Crystal record: NbCu2 (I4/mmm)

This crystal was derived from TiCu2 (Cmcm) by replacing Ti by Ta, then replacing Ta by Nb.

We optimised the atoms and lattice with plane-wave r2SCAN in our DFT code, keeping the symmetry. We then ran RPA@r2SCAN (VASP) on the result. For comparison we relaxed it with the hybrid HSE06 (our DFT code) and PBEsol (our DFT code).

Computing times, on virtual CPUs of a shared AMD EPYC server
Method | k-points | One run
r2SCAN (our DFT code) | 14×14×14 | 37 s on 1 CPU
PBEsol (our DFT code) | 14×14×14 | 24 s on 1 CPU
TPSS (VASP) | 14×14×14 | not given
HSEsol (our DFT code) | 11×11×11 | 24 s on 6 CPUs
HSE06 (our DFT code) | 11×11×11 | 24 s on 6 CPUs
RPA@r2SCAN (VASP) | n/a | not given
One run is the wall time to compute the 3-atom cell from scratch, at fixed geometry with those k-points, plus any analysis of its bands, orbitals and charges, which differs between methods. The RPA's time for a cell covers about twenty starts of its program, on the primitive cell and several k-meshes, which count as one run.

The RPA's numerical error is about 5 meV per atom in a crystal with a clear gap and 15 in one without, or at times three times that, so it doesn't resolve smaller differences. The Fermi velocity is from interpolated bands, which at times puts it 10 to 20% too low. HSE06 tends to make a metal's bands too wide and its moments too large, so a GGA is often nearer to measurement. The density of states is a broadened average over interpolated bands, and can be 20% or more from the value at the Fermi level itself.

The crystal is tetragonal, I4/mmm (No. 139), with a = 2.719 Å, c = 11.110 Å. Its sites are Nb 2a (0, 0, 0); Cu 4e (0, 0, 0.3213).

At 0 K, r2SCAN finds no imaginary vibration at the zone centre. In r2SCAN it is unstable against its elements.

Property | Method and value
Formation energy (eV/atom) | r2SCAN gives 0.069, HSE06 gives 0.124, PBEsol gives 0.061, RPA@r2SCAN gives 0.081
Volume per atom (Å³) | r2SCAN gives 13.69, HSE06 gives 13.96, PBEsol gives 13.44
Bulk modulus (GPa) | HSE06 gives 148, PBEsol gives 175
Density of states at E_F (states/eV per atom) | r2SCAN gives 0.70, HSE06 gives 0.65, PBEsol gives 0.69
Shear modulus (GPa) | HSE06 gives 49, PBEsol gives 61
Debye temperature from elasticity (K) | HSE06 gives 331, PBEsol gives 364
Highest phonon at Γ (cm⁻¹) | r2SCAN gives 225, HSE06 gives 214, PBEsol gives 229
Mean Fermi velocity (10⁵ m/s) | r2SCAN gives 5.9, HSE06 gives 5.8, PBEsol gives 5.8

It has no band gap in r2SCAN. It has none in HSEsol or HSE06 either.